Relaxed structures: MgAg3Ga3

Films of MgAg3Ga3 were cut with (11-20) or (10-11) faces. Each has the bulk's composition, and bare surfaces. Indices refer to the conventional cell of the ordered crystal (R-3m). The in-plane lattice was held at the bulk's, and all atoms relaxed.

MgAg3Ga3 (R-3m), relaxed in PBEsol:
{"group": "R-3m", "cell": {"a": 8.321, "c": 12.921}, "sites": [["Ag", "18f", 0, 0.3317, 0], ["Ga", "18h", 0.111, 0.5555, 0.8305], ["Mg", "6c", 0, 0, 0.3637]]}

The (11-20) surface of MgAg3Ga3 (R-3m), 8.3 Å film, relaxed in r2SCAN:
28
Lattice="9.9358 0.0137 0 -1.4234 6.3487 0 0 0 19.961" pbc="T T F"
Ag 5.586 2.499 6.539
Ag 2.926 3.864 6.539
Ag 0 0 6.643
Ga 3.334 1.254 6.937
Ga 5.179 5.108 6.937
Ga 7.651 1.03 7.619
Ga 0.861 5.332 7.619
Mg 0.745 2.443 7.779
Mg 7.767 3.92 7.779
Ag 5.534 2.471 9.331
Ag 2.978 3.891 9.331
Ag 0 0 9.441
Ga 2.791 1.227 9.576
Ga 5.722 5.136 9.576
Ga 7.759 1.234 10.385
Ga 0.754 5.129 10.385
Ag 4.968 0.007 10.52
Ag 0.566 2.464 10.63
Ag 7.946 3.898 10.63
Mg 5.713 2.449 12.182
Mg 2.799 3.913 12.182
Ga 2.683 1.024 12.342
Ga 5.829 5.339 12.342
Ga 8.302 1.261 13.024
Ga 0.211 5.101 13.024
Ag 4.968 0.007 13.318
Ag 0.618 2.492 13.422
Ag 7.894 3.871 13.422

The (11-20) surface of MgAg3Ga3 (R-3m), 8.3 Å film, relaxed in PBEsol:
28
Lattice="9.8634 -0.0003 0 -1.4219 6.2935 0 0 0 19.961" pbc="T T F"
Ag 5.581 2.551 6.55
Ag 2.861 3.742 6.55
Ag 0 0 6.63
Ga 3.452 1.195 7.014
Ga 4.99 5.098 7.014
Ga 7.601 1.025 7.555
Ga 0.841 5.268 7.555
Mg 0.735 2.382 7.812
Mg 7.706 3.911 7.812
Ag 5.483 2.425 9.319
Ag 2.959 3.869 9.319
Ag 0 0 9.423
Ga 2.786 1.244 9.643
Ga 5.655 5.049 9.643
Ga 7.718 1.244 10.319
Ga 0.724 5.05 10.319
Ag 4.932 0 10.538
Ag 0.551 2.425 10.642
Ag 7.89 3.868 10.642
Mg 5.667 2.382 12.149
Mg 2.775 3.911 12.149
Ga 2.669 1.025 12.406
Ga 5.772 5.268 12.406
Ga 8.383 1.195 12.947
Ga 0.058 5.098 12.947
Ag 4.932 0 13.331
Ag 0.649 2.551 13.411
Ag 7.792 3.742 13.411

The (10-11) surface of MgAg3Ga3 (R-3m), 12.6 Å film, relaxed in r2SCAN:
28
Lattice="6.5063 0.0079 0 -1.088 6.4147 0 0 0 23.8685" pbc="T T F"
Ga 0.091 1.819 7.026
Ga 3.641 6.026 7.026
Ag 2.764 1.27 7.184
Ag 4.632 3.485 7.184
Ga 2.012 3.8 7.611
Mg -0.164 5.635 7.756
Ga 5.359 0.976 9.473
Ag 0.012 3.485 9.549
Ag 1.985 5.824 9.549
Ga 2.195 1.908 9.749
Ga 3.907 3.938 9.749
Mg 0.007 5.491 11.495
Ag 0.271 1.635 11.694
Ag 3.852 5.88 11.694
Ag 2.952 1.143 12.175
Ag 4.789 3.321 12.175
Mg 2.127 3.702 12.373
Ga 1.028 0.87 14.12
Ga 4.734 5.263 14.12
Ag 0.15 3.369 14.32
Ag 2.123 5.708 14.32
Ga 4.37 1.81 14.396
Mg 2.299 3.558 16.112
Ga 0.123 5.393 16.258
Ag 0.459 1.508 16.685
Ag 4.009 5.716 16.685
Ga 3.131 0.959 16.843
Ga 5 3.174 16.843

The (10-11) surface of MgAg3Ga3 (R-3m), 12.6 Å film, relaxed in PBEsol:
28
Lattice="6.4521 -0.0002 0 -1.0868 6.3599 0 0 0 23.8685" pbc="T T F"
Ga 0.083 1.812 7.035
Ga 3.593 5.973 7.035
Ag 2.738 1.265 7.235
Ag 4.58 3.448 7.235
Ga 1.971 3.78 7.579
Mg -0.198 5.61 7.84
Ga 5.266 1 9.501
Ag 0.032 3.448 9.557
Ag 1.972 5.747 9.557
Ga 2.165 1.87 9.758
Ga 3.886 3.91 9.758
Mg 0.002 5.442 11.481
Ag 0.266 1.623 11.711
Ag 3.81 5.824 11.711
Ag 2.926 1.127 12.157
Ag 4.747 3.285 12.157
Mg 2.104 3.668 12.388
Ga 1.027 0.88 14.111
Ga 4.671 5.199 14.111
Ag 0.134 3.363 14.311
Ag 2.073 5.661 14.311
Ga 4.378 1.75 14.368
Mg 2.304 3.5 16.028
Ga 0.135 5.33 16.289
Ag 0.454 1.485 16.634
Ag 3.978 5.662 16.634
Ga 3.109 0.938 16.833
Ga 4.964 3.137 16.833
